Monoclinic Sn2PbSiO8 from first principles

Sn2PbSiO8 was derived from Sn2GeSiO8 (C2/m; itself made from SnO2 by substitution) by replacing Ge by Pb.

We optimised the atoms and lattice with plane-wave r2SCAN in our DFT code, keeping the symmetry. We then ran the hybrid HSE06 (VASP) on the result.

Computing times, on virtual CPUs of a shared AMD EPYC server
Method | k-points | One run
r2SCAN (our DFT code) | 5×5×5 | 37 s on 1 CPU
MGGAC (VASP) | 5×5×5 | not given
r2SCAN+rVV10 (VASP) | 5×5×5 | not given
HSE06 (VASP) | 3×3×3 | not given
DD-r2SCANH (VASP) | 3×3×3 | not given
One run is the wall time to compute the 12-atom cell from scratch, at fixed geometry with those k-points, plus any analysis of its bands, orbitals and charges, which differs between methods. One run of DD-r2SCANH (VASP) leaves out the run for its permittivity.

Spin-orbit coupling is left out of the properties listed below, though the crystal holds Pb. For the thermal conductivity, force constants were fitted to randomly displaced supercells, with k-meshes of their own, for the phonons' Boltzmann equation with three-phonon, four-phonon and isotope scattering. The crystal is perfect, ordered and at its 0 K volume, and conduction and scattering by electrons are left out. With r2SCAN or PBEsol, half of about 90 measured crystals came within a fifth and nine in ten within a factor of 2, not counting the softest and most anharmonic, for which no value is given. Heat that tunnels between modes is added, by Wigner's formula. A random alloy can conduct several times less than an ordered one, and tens of times less if its masses differ widely. A learned potential lacks long-range dipole forces, and is typically 10 to 25% from DFT.

Property | Method and value
Band gap (eV) | r2SCAN gives 0.94, HSE06 gives 2.02
Formation energy (eV/atom) | r2SCAN gives −1.810
Volume per atom (Å³) | r2SCAN gives 11.27
Mean lattice thermal conductivity at 300 K (W/(m K)) | r2SCAN gives 10.0

In r2SCAN the gap is direct; the valence edge is mainly O p; the conduction edge is mainly Pb s, O s and Sn s. In VASP, PBEsol gives a mean lattice thermal conductivity at 300 K of 9.7 W/(m K) (while in our DFT code it gives 8.8 W/(m K)). The hybrid DD-r2SCANH in the program VASP disagrees on the band gap, giving 2.82 eV. Local-orbital LDA in the program SIESTA disagrees on the band gap, giving 0.15 eV.

At 0 K, r2SCAN finds no imaginary vibration at the zone centre.

Monoclinic, C2/m (No. 12), with a = 9.106 Å, b = 6.270 Å, c = 4.736 Å, β = 90.5°
O 8j (0.095, 0.290, 0.182), 4i (0.137, 0, 0.648), 4i (0.347, 0, 0.273)
Si 2b (0, 1/2, 0)
Pb 2a (0, 0, 0)
Sn 4f (1/4, 1/4, 1/2)